Relaxed structures: ZrVAs2Cl2

Sheets with different numbers of (100) layers were taken from layered ZrVAs2Cl2, stacked as in the bulk. Indices refer to the conventional cell of the ordered crystal (Pm). On the hexagonal axes of the simpler crystal in which V and Zr aren't told apart, (100) is of the type {0001}. Each sheet stands free in vacuum, and its atoms and in-plane lattice relaxed.

ZrVAs2Cl2 (Pm), spin-polarized, relaxed in PBE+D3(BJ) (GPAW):
{"group": "Pm", "cell": {"a": 6.019, "b": 3.449, "c": 6.037, "beta": 90.79}, "sites": [["As", "1a", 0.2535, 0, 0.3556], ["As", "1b", 0.2718, 0.5, 0.8166], ["Cl", "1a", 0.7369, 0, 0.6557], ["Cl", "1b", 0.73, 0.5, 0.1797], ["V", "1b", 0.0111, 0.5, 0.4973], ["Zr", "1a", 0.9968, 0, 0.9951]]}

A sheet of ZrVAs2Cl2 (Pm), 1 layer, spin-polarized, relaxed in PBE+D3(BJ) (GPAW):
6
Lattice="3.4642 0 0 0 6.0624 0 0 0 16.2604" pbc="T T F"
Cl 0 2.04 6.522
Cl 1.732 4.954 6.495
Zr 0 0.036 8.126
V 1.732 3.06 8.189
As 0 3.921 9.653
As 1.732 1.145 9.767

A sheet of ZrVAs2Cl2 (Pm), 2 layers, spin-polarized, relaxed in PBE+D3(BJ) (GPAW):
12
Lattice="3.4559 0 0 0 6.0469 0 0 0 22.2789" pbc="T T F"
Cl 0 2.053 6.503
Cl 1.728 4.949 6.47
Zr 0 0.044 8.098
V 1.728 3.054 8.176
As 0 3.928 9.631
As 1.728 1.143 9.746
Cl 1.728 5.016 12.539
Cl 0 2.129 12.579
Zr 0 0.102 14.151
V 1.728 3.124 14.226
As 0 3.985 15.698
As 1.728 1.215 15.799
